Relaxed structures: BaTiO3

In BaTiO3, one Ti atom in 9 was replaced by Cr, Co or Pd. All runs used one cell of 45 atoms, in which the atoms and the lattice relaxed.

BaTiO3 (R3m), relaxed in HISS:
{"group": "R3m", "cell": {"a": 5.638, "c": 6.943}, "sites": [["Ba", "3a", 0, 0, 0.9995], ["O", "9b", 0.0072, 0.5036, 0.0154], ["Ti", "3a", 0, 0, 0.4861]]}

Cr substituting for Ti in BaTiO3 (R3m), 1 in 9, spin-polarized, relaxed in PBEsol:
{"group": "R3", "cell": {"a": 9.727, "c": 20.679}, "sites": [["Ba", "3a", 0, 0, 0.3331], ["Ba", "3a", 0, 0, 0.6666], ["Ba", "3a", 0, 0, 0.9979], ["Ba", "9b", 0.0014, 0.667, 0.4443], ["Ba", "9b", 0.0024, 0.3356, 0.5549], ["Cr", "3a", 0, 0, 0.8343], ["O", "9b", 0, 0.1664, 0.7747], ["O", "9b", 0.0001, 0.5011, 0.6625], ["O", "9b", 0.0003, 0.8349, 0.5512], ["O", "9b", 0.0005, 0.5015, 0.3292], ["O", "9b", 0.0005, 0.169, 0.4402], ["O", "9b", 0.1611, 0.1609, 0.8838], ["O", "9b", 0.1638, 0.8299, 0.3289], ["O", "9b", 0.1651, 0.4979, 0.7735], ["O", "9b", 0.1653, 0.165, 0.2179], ["Ti", "3a", 0, 0, 0.1695], ["Ti", "3a", 0, 0, 0.5029], ["Ti", "9b", 0, 0.6669, 0.2805], ["Ti", "9b", 0.0011, 0.3335, 0.7253]]}

Co substituting for Ti in BaTiO3 (R3m), 1 in 9, spin-polarized, relaxed in r2SCAN:
45
Lattice="-2.8416 4.9191 -6.9956 2.8426 4.9208 6.9965 5.6803 0 -6.9945" pbc="T T T"
Co 2.834 4.921 -10.653
O 2.838 3.221 -9.2
O 1.36 5.769 -9.2
O 4.307 5.775 -9.199
Ba 5.675 0.002 -6.993
Ba 2.835 4.922 -7.029
O 1.392 2.47 -6.883
O 4.286 2.476 -6.873
O -0.009 4.889 -6.873
O 5.679 4.899 -6.882
O 1.434 7.396 -6.883
O 4.229 7.401 -6.872
Ti 0.019 3.269 -5.93
Ti 5.673 3.31 -5.929
Ti 2.812 8.186 -5.929
Ba 2.845 1.636 -4.653
Ba -0.016 6.556 -4.653
Ba 5.677 6.573 -4.653
O 1.442 4.115 -4.553
O 4.232 4.117 -4.553
O 2.835 6.533 -4.553
O 5.675 1.613 -4.54
O -1.449 4.116 -4.542
O 4.282 9.035 -4.541
Ti 2.835 4.921 -3.588
Ba -0.021 3.292 -2.334
Ba 5.675 3.263 -2.333
Ba 2.853 8.21 -2.333
O 1.427 0.839 -2.219
O 2.824 3.258 -2.221
O 4.285 5.744 -2.221
O 7.078 5.744 -2.218
O 1.401 5.764 -2.221
O 0.004 8.184 -2.218
Ti 2.827 1.641 -1.266
Ti -0.002 6.569 -1.266
Ti 5.682 6.555 -1.265
Ba 2.836 4.922 -0.002
O 1.381 2.482 0.125
O 5.677 4.883 0.126
O 1.451 7.402 0.125
O 1.44 4.119 2.447
O 4.232 4.114 2.447
O 2.839 6.535 2.447
Ti 2.836 4.923 3.413

Co substituting for Ti in BaTiO3 (R3m), 1 in 9, spin-polarized, relaxed in PBEsol:
45
Lattice="-2.818 4.8801 -6.9248 2.8181 4.8809 6.9253 5.6356 -0.0003 -6.9248" pbc="T T T"
Co 2.813 4.881 -10.525
O 2.816 3.205 -9.116
O 1.358 5.718 -9.116
O 4.264 5.724 -9.115
Ba 2.813 4.882 -6.952
Ba 5.631 0.002 -6.916
O 1.391 2.445 -6.822
O 4.242 2.448 -6.814
O -0.01 4.862 -6.814
O 5.635 4.87 -6.822
O 1.413 7.332 -6.822
O 4.207 7.337 -6.814
Ti 0.02 3.243 -5.848
Ti 5.628 3.283 -5.847
Ti 2.79 8.12 -5.847
Ba 2.824 1.622 -4.601
Ba -0.017 6.502 -4.601
Ba 5.631 6.522 -4.601
O 5.63 1.616 -4.509
O -1.424 4.076 -4.509
O 1.421 4.077 -4.517
O 4.207 4.079 -4.517
O 2.812 6.491 -4.517
O 4.234 8.955 -4.508
Ti 2.813 4.882 -3.526
Ba 5.629 3.235 -2.306
Ba -0.021 3.267 -2.306
Ba 2.832 8.144 -2.306
O 1.405 0.827 -2.206
O 2.8 3.242 -2.208
O 1.399 5.714 -2.208
O 4.24 5.692 -2.208
O 7.029 5.691 -2.206
O 0.005 8.129 -2.206
Ti 2.805 1.625 -1.231
Ti -0.005 6.517 -1.231
Ti 5.637 6.504 -1.231
Ba 2.813 4.882 0.004
O 1.379 2.456 0.113
O 5.632 4.854 0.113
O 1.429 7.338 0.113
O 1.418 4.08 2.412
O 4.206 4.075 2.412
O 2.816 6.493 2.412
Ti 2.813 4.882 3.403

Co substituting for Ti in BaTiO3 (R3m), 1 in 9, spin-polarized, relaxed in HSE06:
45
Lattice="-2.8279 4.9149 -6.9921 2.8218 4.9041 6.987 5.6737 0.0001 -6.9993" pbc="T T T"
Co 2.842 4.917 -10.676
O 2.84 3.207 -9.191
O 1.355 5.766 -9.191
O 4.305 5.767 -9.195
Ba 2.834 4.914 -7.042
O 1.39 2.47 -6.879
O 4.285 2.471 -6.87
O -0.005 4.874 -6.866
O 5.669 4.882 -6.885
O 1.434 7.385 -6.881
O 4.214 7.391 -6.872
Ti 5.668 3.308 -5.951
Ti 0.031 3.267 -5.943
Ti 2.808 8.17 -5.949
Ba 2.843 1.635 -4.663
Ba -0.01 6.547 -4.662
Ba 5.664 6.558 -4.668
O 1.44 4.109 -4.55
O 4.216 4.111 -4.553
O 2.828 6.514 -4.552
O 5.665 1.596 -4.535
O -1.454 4.119 -4.527
O 4.277 9.02 -4.536
Ti 2.833 4.913 -3.606
Ba -0.017 3.287 -2.342
Ba 5.662 3.255 -2.348
Ba 2.843 8.192 -2.347
O 1.424 0.837 -2.216
O 2.815 3.244 -2.221
O 4.271 5.729 -2.225
O 7.05 5.729 -2.224
O 1.389 5.756 -2.22
O 0.001 8.162 -2.217
Ti 2.822 1.639 -1.282
Ti 5.667 6.538 -1.287
Ti -0.001 6.558 -1.283
Ba 2.827 4.911 -0.018
O 1.369 2.479 0.128
O 5.657 4.861 0.123
O 1.443 7.386 0.127
O 1.43 4.107 2.446
O 4.208 4.105 2.444
O 2.822 6.511 2.444
Ti 2.825 4.91 3.392
Ba 2.818 4.906 6.974

Pd substituting for Ti in BaTiO3 (R3m), 1 in 9, relaxed in r2SCAN:
{"group": "R3", "cell": {"a": 9.824, "c": 20.908}, "sites": [["Ba", "3a", 0, 0, 0.3331], ["Ba", "3a", 0, 0, 0.667], ["Ba", "3a", 0, 0, 0.9968], ["Ba", "9b", 0, 0.6694, 0.778], ["Ba", "9b", 0.0003, 0.3304, 0.8883], ["O", "9b", 0.0001, 0.8368, 0.2173], ["O", "9b", 0.0005, 0.5051, 0.9947], ["O", "9b", 0.0007, 0.8327, 0.8864], ["O", "9b", 0.0009, 0.1701, 0.1058], ["O", "9b", 0.0012, 0.5039, 0.329], ["O", "9b", 0.1634, 0.4961, 0.4401], ["O", "9b", 0.1641, 0.1633, 0.5512], ["O", "9b", 0.1643, 0.4975, 0.1066], ["O", "9b", 0.1673, 0.3348, 0.9968], ["Pd", "3a", 0, 0, 0.8309], ["Ti", "3a", 0, 0, 0.1712], ["Ti", "3a", 0, 0, 0.5043], ["Ti", "9b", 0.0006, 0.3401, 0.7252], ["Ti", "9b", 0.0008, 0.6655, 0.2812]]}

Pd substituting for Ti in BaTiO3 (R3m), 1 in 9, relaxed in PBEsol:
{"group": "R3", "cell": {"a": 9.743, "c": 20.692}, "sites": [["Ba", "3a", 0, 0, 0.3326], ["Ba", "3a", 0, 0, 0.6665], ["Ba", "3a", 0, 0, 0.9971], ["Ba", "9b", 0, 0.6689, 0.7773], ["Ba", "9b", 0.0004, 0.3312, 0.8878], ["O", "9b", 0.0002, 0.1677, 0.4407], ["O", "9b", 0.0003, 0.8358, 0.2179], ["O", "9b", 0.0004, 0.504, 0.9954], ["O", "9b", 0.0007, 0.832, 0.887], ["O", "9b", 0.0009, 0.169, 0.1065], ["O", "9b", 0.0014, 0.5025, 0.3297], ["O", "9b", 0.1643, 0.4969, 0.4409], ["O", "9b", 0.1655, 0.1644, 0.5519], ["O", "9b", 0.1664, 0.3349, 0.9974], ["Pd", "3a", 0, 0, 0.8309], ["Ti", "3a", 0, 0, 0.1697], ["Ti", "3a", 0, 0, 0.5021], ["Ti", "9b", 0.0007, 0.3394, 0.7236], ["Ti", "9b", 0.0012, 0.6695, 0.6126]]}

Pd substituting for Ti in BaTiO3 (R3m), 1 in 9, relaxed in HSE06:
{"group": "R3", "cell": {"a": 9.794, "c": 20.876}, "sites": [["Ba", "3a", 0, 0, 0.3334], ["Ba", "3a", 0, 0, 0.6672], ["Ba", "3a", 0, 0, 0.9965], ["Ba", "9b", 0, 0.6694, 0.7785], ["Ba", "9b", 0.0001, 0.3295, 0.8886], ["O", "9b", 0.0005, 0.5056, 0.9945], ["O", "9b", 0.0007, 0.8343, 0.8855], ["O", "9b", 0.0008, 0.1706, 0.1056], ["O", "9b", 0.0009, 0.5045, 0.3287], ["O", "9b", 0.1628, 0.1628, 0.2171], ["O", "9b", 0.1635, 0.4963, 0.4399], ["O", "9b", 0.1635, 0.4966, 0.1062], ["O", "9b", 0.1635, 0.1629, 0.5509], ["O", "9b", 0.1668, 0.8322, 0.9964], ["Pd", "3a", 0, 0, 0.8307], ["Ti", "3a", 0, 0, 0.1718], ["Ti", "3a", 0, 0, 0.5051], ["Ti", "9b", 0.0006, 0.668, 0.6154], ["Ti", "9b", 0.0009, 0.3397, 0.726]]}

Pd substituting for Ti in BaTiO3 (R3m), 1 in 9, relaxed in HISS:
{"group": "R3", "cell": {"a": 9.751, "c": 20.766}, "sites": [["Ba", "3a", 0, 0, 0.3332], ["Ba", "3a", 0, 0, 0.6669], ["Ba", "3a", 0, 0, 0.9967], ["Ba", "9b", 0.0001, 0.3299, 0.8885], ["Ba", "9b", 0.0024, 0.6667, 0.4449], ["O", "9b", 0.0001, 0.8372, 0.2173], ["O", "9b", 0.0004, 0.5053, 0.9947], ["O", "9b", 0.0005, 0.8344, 0.8855], ["O", "9b", 0.0006, 0.1706, 0.1058], ["O", "9b", 0.001, 0.5044, 0.3288], ["O", "9b", 0.1634, 0.4966, 0.1064], ["O", "9b", 0.1636, 0.1629, 0.551], ["O", "9b", 0.1638, 0.4967, 0.4402], ["O", "9b", 0.1665, 0.832, 0.9965], ["Pd", "3a", 0, 0, 0.8309], ["Ti", "3a", 0, 0, 0.1714], ["Ti", "3a", 0, 0, 0.5047], ["Ti", "9b", 0.0006, 0.668, 0.615], ["Ti", "9b", 0.0007, 0.339, 0.7257]]}
